Relaxed structures: YPdGe2

In YPdGe2, every Ge atom was replaced by Si or Ga. Each began in the structure of YPdGe2, and the atoms and the lattice relaxed within its symmetry.

YPdGe2 (R-3m), relaxed in PBEsol (our DFT code):
{"group": "R-3m", "cell": {"a": 4.163, "c": 14.949}, "sites": [["Ge", "6c", 0, 0, 0.2231], ["Pd", "3b", 0, 0, 0.5], ["Y", "3a", 0, 0, 0]]}

YPdGe2 (R-3m), relaxed in WC (Quantum ESPRESSO):
{"group": "R-3m", "cell": {"a": 4.16, "c": 15.015}, "sites": [["Ge", "6c", 0, 0, 0.2235], ["Pd", "3b", 0, 0, 0.5], ["Y", "3a", 0, 0, 0]]}

YPdGe2 (R-3m), relaxed in vdW-DF3-opt1 (Quantum ESPRESSO):
{"group": "R-3m", "cell": {"a": 4.168, "c": 15.011}, "sites": [["Ge", "6c", 0, 0, 0.2249], ["Pd", "3b", 0, 0, 0.5], ["Y", "3a", 0, 0, 0]]}

YPdSi2 (R-3m), relaxed in PBEsol (our DFT code):
{"group": "R-3m", "cell": {"a": 4.057, "c": 14.841}, "sites": [["Pd", "3b", 0, 0, 0.5], ["Si", "6c", 0, 0, 0.2156], ["Y", "3a", 0, 0, 0]]}

YPdSi2 (R-3m), relaxed in vdW-DF3-opt1 (Quantum ESPRESSO):
{"group": "R-3m", "cell": {"a": 4.07, "c": 14.941}, "sites": [["Pd", "3b", 0, 0, 0.5], ["Si", "6c", 0, 0, 0.217], ["Y", "3a", 0, 0, 0]]}

YPdGa2 (R-3m), relaxed in PBEsol (our DFT code):
{"group": "R-3m", "cell": {"a": 4.207, "c": 14.685}, "sites": [["Ga", "6c", 0, 0, 0.2177], ["Pd", "3b", 0, 0, 0.5], ["Y", "3a", 0, 0, 0]]}

YPdGa2 (R-3m), relaxed in WC (Quantum ESPRESSO):
{"group": "R-3m", "cell": {"a": 4.218, "c": 14.709}, "sites": [["Ga", "6c", 0, 0, 0.2182], ["Pd", "3b", 0, 0, 0.5], ["Y", "3a", 0, 0, 0]]}

YPdGa2 (R-3m), relaxed in vdW-DF3-opt1 (Quantum ESPRESSO):
{"group": "R-3m", "cell": {"a": 4.217, "c": 14.64}, "sites": [["Ga", "6c", 0, 0, 0.2194], ["Pd", "3b", 0, 0, 0.5], ["Y", "3a", 0, 0, 0]]}

YPdSi2 (R-3m), held on the lattice of YPdGe2, relaxed in r2SCAN (our DFT code):
{"group": "R-3m", "cell": {"a": 4.166, "c": 15.362}, "sites": [["Pd", "3b", 0, 0, 0.5], ["Si", "6c", 0, 0, 0.2134], ["Y", "3a", 0, 0, 0]]}

YPdSi2 (R-3m), held on the lattice of YPdGe2, relaxed in PBEsol (our DFT code):
{"group": "R-3m", "cell": {"a": 4.163, "c": 14.948}, "sites": [["Pd", "3b", 0, 0, 0.5], ["Si", "6c", 0, 0, 0.2138], ["Y", "3a", 0, 0, 0]]}

YPdSi2 (R-3m), held on the lattice of YPdGe2, relaxed in vdW-DF3-opt1 (Quantum ESPRESSO):
{"group": "R-3m", "cell": {"a": 4.168, "c": 15.012}, "sites": [["Pd", "3b", 0, 0, 0.5], ["Si", "6c", 0, 0, 0.2157], ["Y", "3a", 0, 0, 0]]}
